Relaxed structures: Cd3HgSe4

In Cd3HgSe4, every Se atom was replaced by S or Te. Each began in the structure of Cd3HgSe4, and the atoms and the lattice relaxed within its symmetry.

Cd3HgS4 (P3m1), relaxed in PBEsol (VASP):
{"group": "P3m1", "cell": {"a": 4.14, "c": 13.47}, "sites": [["Cd", "1a", 0, 0, 0.2503], ["Cd", "1c", "2/3", "1/3", 0.0016], ["Cd", "1c", "2/3", "1/3", 0.4995], ["Hg", "1a", 0, 0, 0.7494], ["S", "1a", 0, 0, 0.0624], ["S", "1a", 0, 0, 0.5602], ["S", "1c", "2/3", "1/3", 0.3114], ["S", "1c", "2/3", "1/3", 0.8135]]}

Cd3HgTe4 (P3m1), relaxed in PBEsol (VASP):
{"group": "P3m1", "cell": {"a": 4.59, "c": 15.051}, "sites": [["Cd", "1a", 0, 0, 0.2497], ["Cd", "1c", "2/3", "1/3", 0.0001], ["Cd", "1c", "2/3", "1/3", 0.4996], ["Hg", "1a", 0, 0, 0.7494], ["Te", "1a", 0, 0, 0.0625], ["Te", "1a", 0, 0, 0.5619], ["Te", "1c", "2/3", "1/3", 0.3123], ["Te", "1c", "2/3", "1/3", 0.8128]]}

Cd3HgS4 (P3m1), held on the lattice of Cd3HgSe4, relaxed in PBEsol (VASP):
{"group": "P3m1", "cell": {"a": 4.318, "c": 14.094}, "sites": [["Cd", "1a", 0, 0, 0.2503], ["Cd", "1c", "2/3", "1/3", 0.0015], ["Cd", "1c", "2/3", "1/3", 0.4995], ["Hg", "1a", 0, 0, 0.7497], ["S", "1a", 0, 0, 0.0624], ["S", "1a", 0, 0, 0.5602], ["S", "1c", "2/3", "1/3", 0.3114], ["S", "1c", "2/3", "1/3", 0.8132]]}

Cd3HgS4 (P3m1), held on the lattice of Cd3HgSe4, relaxed in r2SCAN (VASP):
{"group": "P3m1", "cell": {"a": 4.353, "c": 14.2}, "sites": [["Cd", "1a", 0, 0, 0.2504], ["Cd", "1c", "2/3", "1/3", 0.0018], ["Cd", "1c", "2/3", "1/3", 0.4995], ["Hg", "1a", 0, 0, 0.7495], ["S", "1a", 0, 0, 0.0625], ["S", "1a", 0, 0, 0.5597], ["S", "1c", "2/3", "1/3", 0.3114], ["S", "1c", "2/3", "1/3", 0.8135]]}
